Relaxed structures: TiMo3S8

One point defect at a time was put into TiMo3S8: Mo-on-S antisite (site 2 of 4); S vacancy (site 4 of 4); Mo vacancy (site 1 of 2). The perfect cell has 36 atoms. Its lattice was held, and the atoms relaxed.

TiMo3S8 (P-6m2), relaxed in rev-vdW-DF2 (VASP):
{"group": "P-6m2", "cell": {"a": 3.201, "c": 24.42}, "sites": [["Mo", "1d", "1/3", "2/3", 0.5], ["Mo", "2i", "2/3", "1/3", 0.2496], ["S", "2h", "1/3", "2/3", 0.1858], ["S", "2h", "1/3", "2/3", 0.3133], ["S", "2i", "2/3", "1/3", 0.063], ["S", "2i", "2/3", "1/3", 0.4363], ["Ti", "1c", "1/3", "2/3", 0]]}

A neutral Mo-on-S antisite (site 2 of 4) in TiMo3S8 (P-6m2), 36-atom cell, relaxed in rev-vdW-DF2 (VASP):
36
Lattice="0 5.5446 0 -4.8018 -2.7723 0 0 0 24.4199" pbc="T T T"
Ti -4.759 0.867 0.037
Ti -1.525 0.923 0.035
S -1.64 -0.933 1.672
S -3.207 1.891 1.672
Mo -4.013 -1.381 1.958
S -3.321 -1.786 4.47
S -1.67 0.97 4.479
S -0.081 3.722 4.478
Mo -1.684 -0.881 6.032
Mo -3.287 1.888 6.032
Mo -0.094 1.895 6.058
S -3.283 -1.808 7.593
S -1.696 0.959 7.602
S -0.085 3.75 7.602
S -1.643 -0.903 10.626
S -3.244 1.87 10.626
S -0.042 1.869 10.626
Mo -3.243 -1.827 12.183
Mo -1.642 0.945 12.183
Mo -0.042 3.717 12.183
S -1.642 -0.903 13.742
S -3.242 1.869 13.742
S -0.041 1.869 13.742
S -3.202 -1.844 16.761
S -1.602 0.928 16.761
S -0.001 3.701 16.761
Mo -1.601 -0.92 18.318
Mo -3.202 1.852 18.318
Mo -0.001 1.852 18.316
S -3.202 -1.844 19.876
S -1.6 0.929 19.875
S -0.001 3.698 19.875
S -4.777 -0.932 22.9
S -3.152 1.706 22.872
S -1.448 4.656 22.872
Ti -3.092 3.638 24.197

A neutral S vacancy (site 4 of 4) in TiMo3S8 (P-6m2), 36-atom cell, relaxed in rev-vdW-DF2 (VASP):
{"group": "P31m", "cell": {"a": 5.545, "c": 24.42}, "sites": [["Mo", "1a", 0, 0, 0.2497], ["Mo", "1a", 0, 0, 0.7498], ["Mo", "2b", "1/3", "2/3", 0.2498], ["Mo", "2b", "1/3", "2/3", 0.7498], ["Mo", "3c", 0, 0.3363, 0.5004], ["S", "1a", 0, 0, 0.0629], ["S", "1a", 0, 0, 0.4396], ["S", "1a", 0, 0, 0.9369], ["S", "2b", "1/3", "2/3", 0.0629], ["S", "2b", "1/3", "2/3", 0.4362], ["S", "2b", "1/3", "2/3", 0.5641], ["S", "2b", "1/3", "2/3", 0.9369], ["S", "3c", 0, 0.333, 0.3134], ["S", "3c", 0, 0.3332, 0.6861], ["S", "3c", 0, 0.3333, 0.8136], ["S", "3c", 0, 0.3335, 0.186], ["Ti", "3c", 0, 0.3333, 0.9999]]}

A neutral Mo vacancy (site 1 of 2) in TiMo3S8 (P-6m2), 36-atom cell, relaxed in rev-vdW-DF2 (VASP):
{"group": "P31m", "cell": {"a": 5.545, "c": 24.42}, "sites": [["Mo", "1a", 0, 0, 0.7507], ["Mo", "2b", "1/3", "2/3", 0.2464], ["Mo", "2b", "1/3", "2/3", 0.7506], ["Mo", "3c", 0, 0.3334, 0.4989], ["S", "1a", 0, 0, 0.0649], ["S", "1a", 0, 0, 0.435], ["S", "1a", 0, 0, 0.5625], ["S", "1a", 0, 0, 0.939], ["S", "2b", "1/3", "2/3", 0.0652], ["S", "2b", "1/3", "2/3", 0.4351], ["S", "2b", "1/3", "2/3", 0.5626], ["S", "2b", "1/3", "2/3", 0.9391], ["S", "3c", 0, 0.3333, 0.6869], ["S", "3c", 0, 0.3333, 0.8144], ["S", "3c", 0, 0.3394, 0.1854], ["S", "3c", 0, 0.3589, 0.3123], ["Ti", "3c", 0, 0.3332, 0.0021]]}
